Computed properties of Zr6Mo (R-3)

This crystal was built from Ta6W (R-3) by replacing Ta by Zr, then replacing W by Mo.

VASP relaxed the cell in r2SCAN, with PBE PAW potentials (Zr_sv, Mo_sv), a 450 eV cutoff, Gaussian smearing of 0.1 eV. That geometry also served for GAM (VASP). A copy was also relaxed with PBEsol (GPAW) and the machine-learned potential PET-OMat-S.

Computing times, on virtual CPUs of a shared Intel Xeon server
Method | k-points | One run
r2SCAN (VASP) | 11×11×11 | not given
r2SCAN (GPAW) | 11×11×11 | 36 min on 8 CPUs
PBEsol (GPAW) | 11×11×11 | 11 min on 8 CPUs
GAM (VASP) | 11×11×11 | not given
PET-OMat-S | n/a | under 1 s on 1 CPU
One run is the wall time to compute the 7-atom cell from scratch, at fixed geometry with those k-points, plus any analysis of its bands, orbitals and charges, which differs between methods.

GAM is a nonseparable gradient functional of the Minnesota family, made for molecules, including those with transition metals. The density of states is a broadened average over interpolated bands, and can be 20% or more from the value at the Fermi level itself. The k-mesh alone can make changes of about 3% in the density of states, so its trend here is hardly resolved.

Formation energy (eV/atom): r2SCAN gives 0.047, PBEsol gives 0.018, PET-OMat-S gives 0.048
Volume per atom (Å³): r2SCAN gives 21.95, PBEsol gives 20.93, PET-OMat-S gives 21.93
Bulk modulus (GPa): PET-OMat-S gives 88
Density of states at E_F (states/eV per atom): r2SCAN gives 1.19, PBEsol gives 1.22, GAM gives 1.31

It has no band gap in r2SCAN, and the states at the Fermi level are mainly Zr d.

At 0 K, PET-OMat-S finds no imaginary vibration in a supercell of 28 atoms. In r2SCAN it is unstable against its elements.

The crystal is trigonal, R-3 (No. 148, hexagonal axes), with a = 13.005 Å, c = 3.147 Å. Its sites are Zr 18f (0.2247, 0.0434, 0.272); Mo 3a (0, 0, 0).